Orthorhombic VWC from first principles

The starting structure is that of W2C (Pnnm), with half of the W replaced by V in one ordered arrangement.

The geometry is from PBE (VASP, 520 eV cutoff) under symmetry constraints. Values from the machine-learned potential PET-OMAD-S follow a separate relaxation.

Computing times, on virtual CPUs of a shared server
Method | k-points | One run
PBE (VASP) | 14×8×9 | 6.6 min on 1 CPU
PET-OMAD-S | n/a | under 1 s on 1 CPU
One run is the wall time to compute the 6-atom cell from scratch, at fixed geometry with those k-points, plus any analysis of its bands, orbitals and charges, which differs between methods.

The density of states is a broadened average over interpolated bands, and can be 20% or more from the value at the Fermi level itself. The formation energy's elemental references include diamond-cubic C.

{"space_group": "Pmn21 (No. 31)", "abc_angstrom": [2.959, 5.166, 4.619], "angles": [90, 90, 90], "sites": [["C", "2a", 0, 0.7351, 0.0048], ["V", "2a", 0, 0.4049, 0.7561], ["W", "2a", 0, 0.0951, 0.2391]]}

Property | PBE | PET-OMAD-S
Formation energy (eV/atom) | −0.357 | −0.358
Volume per atom (Å³) | 11.77 | 11.46
Bulk modulus (GPa) | n/a | 277
Density of states at E_F (states/eV per atom) | 0.54 | n/a

It has no band gap in PBE, and the states at the Fermi level are mainly V d and W d.

At 0 K, PET-OMAD-S finds no imaginary vibration in a supercell of 48 atoms.